Relaxed structures: Hf5S2Se8

In Hf5S2Se8, every Hf atom was replaced by Ti, Zr or Sn. Each began in the structure of Hf5S2Se8, and the atoms and the lattice relaxed within its symmetry.

Zr5S2Se8 (P-3m1), relaxed in PBE+D3(BJ) (GPAW) (doubtful):
{"group": "P-3m1", "cell": {"a": 3.711, "c": 29.791}, "sites": [["S", "2d", "1/3", "2/3", 0.3516], ["Se", "2d", "1/3", "2/3", 0.1552], ["Se", "2d", "1/3", "2/3", 0.5539], ["Se", "2d", "1/3", "2/3", 0.75], ["Se", "2d", "1/3", "2/3", 0.9527], ["Zr", "1b", 0, 0, 0.5], ["Zr", "2c", 0, 0, 0.1013], ["Zr", "2c", 0, 0, 0.3049]]}

Sn5S2Se8 (P-3m1), relaxed in PBE+D3(BJ) (GPAW) (doubtful):
{"group": "P-3m1", "cell": {"a": 3.8, "c": 29.788}, "sites": [["S", "2d", "1/3", "2/3", 0.3537], ["Se", "2d", "1/3", "2/3", 0.1556], ["Se", "2d", "1/3", "2/3", 0.5537], ["Se", "2d", "1/3", "2/3", 0.7482], ["Se", "2d", "1/3", "2/3", 0.9521], ["Sn", "1b", 0, 0, 0.5], ["Sn", "2c", 0, 0, 0.1018], ["Sn", "2c", 0, 0, 0.3053]]}

Ti5S2Se8 (P-3m1), held on the lattice of Hf5S2Se8, relaxed in PBE+D3(BJ) (GPAW):
{"group": "P-3m1", "cell": {"a": 3.7, "c": 30.092}, "sites": [["S", "2d", "1/3", "2/3", 0.3453], ["Se", "2d", "1/3", "2/3", 0.1497], ["Se", "2d", "1/3", "2/3", 0.5493], ["Se", "2d", "1/3", "2/3", 0.7467], ["Se", "2d", "1/3", "2/3", 0.9487], ["Ti", "1b", 0, 0, 0.5], ["Ti", "2c", 0, 0, 0.1006], ["Ti", "2c", 0, 0, 0.3044]]}
